Crystal record: V2Fe3Co (P63/mmc)

V2Fe3Co was built from Nb2Fe3Co (P63/mmc) by replacing Nb by V.

How was it computed?
We optimised the atoms and lattice with plane-wave PBEsol in VASP, keeping the symmetry. For comparison we relaxed it with the machine-learned potential MACE-MPA-0.

Computing times, on virtual CPUs of a shared Intel Xeon server
Method | k-points | One run
PBEsol (VASP) | 7×7×4 | not given
MACE-MPA-0 | n/a | under 1 s on 1 CPU
PBEsol+DMFT (w2dynamics) | 8×8×4 | 15 min on 8 CPUs
One run is the wall time to compute the 12-atom cell from scratch, at fixed geometry with those k-points, plus any analysis of its bands, orbitals and charges, which differs between methods. DMFT's k-points and times are for primitive cells, which can have fewer atoms, and one run covers its bands and all the iterations of its loop.

The density of states is a broadened average over interpolated bands, and can be 20% or more from the value at the Fermi level itself. The spins were started parallel, and another order may lie lower.

Where are the atoms?
The crystal is hexagonal, P63/mmc (No. 194), with a = 4.530 Å, c = 7.498 Å. Its sites are Fe 6h (0.3428, 0.1714, 1/4); Co 2a (0, 0, 0); V 4f (1/3, 2/3, 0.068).

What is known of its stability?
At 0 K, MACE-MPA-0 finds no imaginary vibration in a supercell of 48 atoms.

What does the calculation predict?
Property | PBEsol | MACE-MPA-0
Formation energy (eV/atom) | −0.113 | −0.038
Spin moment per atom (μB) | 0.24 | n/a
Volume per atom (Å³) | 11.10 | 11.96
Bulk modulus (GPa) | n/a | 137
Density of states within 0.4 eV of E_F (states/eV per atom) | 1.39 | n/a

It has no band gap in PBEsol, and the states at the Fermi level are mainly Fe d and V d. Dynamical mean-field theory (PBEsol+DMFT in w2dynamics; U = 7.3 eV and J = 0.88 eV on Co d; U = 6.6 eV and J = 0.82 eV on Fe d; U = 4.9 eV and J = 0.64 eV on V d) describes the paramagnet at 600 K. Such results depend on U and J. The paramagnet is a Fermi liquid. It has a mass enhancement of 1.6 and no large unscreened d moment.